Relaxed structures: NpOs2Si2

In NpOs2Si2, every Os atom was replaced by Mn, Fe, Co or Ru. Each began in the structure of NpOs2Si2, and the atoms and the lattice relaxed within its symmetry.

NpMn2Si2 (I4/mmm), spin-polarized, relaxed in PBEsol:
{"group": "I4/mmm", "cell": {"a": 3.794, "c": 10.299}, "sites": [["Mn", "4d", 0, 0.5, 0.25], ["Np", "2a", 0, 0, 0], ["Si", "4e", 0, 0, 0.3825]]}

NpMn2Si2 (I4/mmm), spin-polarized, relaxed in r2SCAN (doubtful):
{"group": "I4/mmm", "cell": {"a": 3.87, "c": 10.841}, "sites": [["Mn", "4d", 0, 0.5, 0.25], ["Np", "2a", 0, 0, 0], ["Si", "4e", 0, 0, 0.3828]]}

NpMn2Si2 (I4/mmm), spin-polarized, relaxed in HSE06 (doubtful):
{"group": "I4/mmm", "cell": {"a": 4.069, "c": 11.077}, "sites": [["Mn", "4d", 0, 0.5, 0.25], ["Np", "2a", 0, 0, 0], ["Si", "4e", 0, 0, 0.3907]]}

NpCo2Si2 (I4/mmm), spin-polarized, not the ground state, relaxed in HSE06:
{"group": "I4/mmm", "cell": {"a": 3.863, "c": 9.73}, "sites": [["Co", "4d", 0, 0.5, 0.25], ["Np", "2a", 0, 0, 0], ["Si", "4e", 0, 0, 0.3702]]}

NpRu2Si2 (I4/mmm), spin-polarized, relaxed in HSE06:
{"group": "I4/mmm", "cell": {"a": 4.177, "c": 9.573}, "sites": [["Np", "2a", 0, 0, 0], ["Ru", "4d", 0, 0.5, 0.25], ["Si", "4e", 0, 0, 0.3649]]}
